Monoclinic HfTi11N16 from first principles

This crystal was derived from Zr3N4 (Pnma) by replacing Zr by Hf, then replacing 91.7% of the Hf by Ti in an ordered pattern.

We optimised the atoms and lattice with plane-wave HSE06 in our DFT code, keeping the symmetry. We then ran G0W0@r2SCAN (VASP) on the result.

Computing times, on virtual CPUs of a shared AMD EPYC server
Method | k-points | One run
HSE06 (our DFT code) | 2×7×2 | 2.5 min on 2 CPUs
r2SCAN (our DFT code) | 2×7×2 | 1.9 min on 1 CPU
HISS+SOC (our DFT code) | 1×4×1 | 4.7 min on 2 CPUs
G0W0@r2SCAN (VASP) | 1×4×1 | not given
evGW@r2SCAN (VASP) | 1×4×1 | not given
One run is the wall time to compute the 28-atom cell from scratch, at fixed geometry with those k-points, plus any analysis of its bands, orbitals and charges, which differs between methods.

The G0W0@r2SCAN gap is rough, as its basis and k-mesh aren't fully converged.

Property | Method and value
Band gap (eV) | HSE06 gives 1.06, G0W0@r2SCAN gives 0.97
Formation energy (eV/atom) | HSE06 gives −1.500
Volume per atom (Å³) | HSE06 gives 9.99

In HSE06 the gap is nearly direct. evGW@r2SCAN tends to overestimate gaps. The self-consistent evGW@r2SCAN in the program VASP gives a band gap of 1.04 eV. PBEsol in our DFT code disagrees on the band gap, giving 0.15 eV. Local-orbital PBEsol in the program CP2K disagrees on the band gap, giving 0.20 eV.

At 0 K, PBEsol in our DFT code finds it unstable, with imaginary vibration at the zone centre (down to 50i cm⁻¹).

The crystal is monoclinic (Pm). Its primitive cell in fractional coordinates:
a, b, c = 9.265, 3.01, 10.031 Å; α, β, γ = 90°, 89.3°, 90°
N 0.5097 0.25 0.2777
N 0.4961 0.75 0.7279
N 0.0059 0.75 0.7683
N 0.0061 0.25 0.2212
N 0.7643 0.25 0.7152
N 0.2396 0.75 0.2822
N 0.7395 0.75 0.2136
N 0.2668 0.25 0.8023
N 0.8619 0.25 0.9801
N 0.1403 0.75 0.019
N 0.6398 0.75 0.4838
N 0.3599 0.25 0.5169
N 0.8897 0.25 0.4659
N 0.0931 0.75 0.5184
N 0.609 0.75 0.9694
N 0.4009 0.25 0.0365
Ti 0.5699 0.25 0.6276
Ti 0.4283 0.75 0.3758
Ti 0.93 0.75 0.1228
Ti 0.0704 0.25 0.8766
Ti 0.6104 0.25 0.095
Ti 0.398 0.75 0.9129
Ti 0.8897 0.75 0.5882
Ti 0.0988 0.25 0.3987
Ti 0.718 0.25 0.3562
Ti 0.7783 0.75 0.8542
Ti 0.2218 0.25 0.1429
Hf 0.2639 0.75 0.6508